Relaxed structures: HfIrSb

The Sb and Hf atoms of HfIrSb were arranged in different patterns on the sites that they share. All patterns used one cell of 12 atoms with 8 of these sites, and the atoms and the lattice relaxed.

HfIrSb (F-43m), relaxed in PBEsol (our DFT code):
{"group": "F-43m", "cell": {"a": 6.268}, "sites": [["Hf", "4a", 0, 0, 0], ["Ir", "4d", 0.25, 0.25, 0.75], ["Sb", "4b", 0, 0, 0.5]]}

HfIrSb (F-43m), relaxed in optPBE-vdW (VASP):
{"group": "F-43m", "cell": {"a": 6.354}, "sites": [["Hf", "4a", 0, 0, 0], ["Ir", "4d", 0.25, 0.25, 0.75], ["Sb", "4b", 0, 0, 0.5]]}

HfIrSb (P42/mmc), relaxed in r2SCAN (our DFT code):
{"group": "P4_2/mmc", "cell": {"a": 4.433, "c": 6.523}, "sites": [["Hf", "2f", 0.5, 0.5, 0.25], ["Ir", "2d", 0, 0.5, 0.5], ["Sb", "2e", 0, 0, 0.25]]}

HfIrSb (P42/mmc), relaxed in PBEsol (our DFT code):
{"group": "P4_2/mmc", "cell": {"a": 4.408, "c": 6.5}, "sites": [["Hf", "2f", 0.5, 0.5, 0.25], ["Ir", "2d", 0, 0.5, 0.5], ["Sb", "2e", 0, 0, 0.25]]}

HfIrSb (P42/mmc), relaxed in optPBE-vdW (VASP):
{"group": "P4_2/mmc", "cell": {"a": 4.472, "c": 6.589}, "sites": [["Hf", "2f", 0.5, 0.5, 0.25], ["Ir", "2d", 0, 0.5, 0.5], ["Sb", "2e", 0, 0, 0.25]]}

HfIrSb (P-42m), relaxed in PBEsol (our DFT code):
{"group": "P-42m", "cell": {"a": 6.38, "c": 6.206}, "sites": [["Hf", "1c", 0, 0, 0.5], ["Hf", "1d", 0.5, 0.5, 0], ["Hf", "2f", 0, 0.5, 0.5], ["Ir", "4n", 0.2477, 0.2477, 0.7414], ["Sb", "1a", 0, 0, 0], ["Sb", "1b", 0.5, 0.5, 0.5], ["Sb", "2e", 0, 0.5, 0]]}

HfIrSb (P-42m), relaxed in optPBE-vdW (VASP):
{"group": "P-42m", "cell": {"a": 6.468, "c": 6.306}, "sites": [["Hf", "1c", 0, 0, 0.5], ["Hf", "1d", 0.5, 0.5, 0], ["Hf", "2f", 0, 0.5, 0.5], ["Ir", "4n", 0.2477, 0.2477, 0.7382], ["Sb", "1a", 0, 0, 0], ["Sb", "1b", 0.5, 0.5, 0.5], ["Sb", "2e", 0, 0.5, 0]]}

HfIrSb (P4/nmm), relaxed in r2SCAN (our DFT code):
{"group": "P4/nmm", "origin": 2, "cell": {"a": 4.574, "c": 6.328}, "sites": [["Hf", "2a", 0.25, 0.75, 0], ["Ir", "2c", 0.25, 0.25, 0.7725], ["Sb", "2b", 0.25, 0.75, 0.5]]}

HfIrSb (P4/nmm), relaxed in PBEsol (our DFT code):
{"group": "P4/nmm", "origin": 2, "cell": {"a": 4.55, "c": 6.284}, "sites": [["Hf", "2a", 0.25, 0.75, 0], ["Ir", "2c", 0.25, 0.25, 0.7717], ["Sb", "2b", 0.25, 0.75, 0.5]]}

HfIrSb (P4/nmm), relaxed in optPBE-vdW (VASP):
{"group": "P4/nmm", "origin": 2, "cell": {"a": 4.608, "c": 6.427}, "sites": [["Hf", "2a", 0.25, 0.75, 0], ["Ir", "2c", 0.25, 0.25, 0.7777], ["Sb", "2b", 0.25, 0.75, 0.5]]}
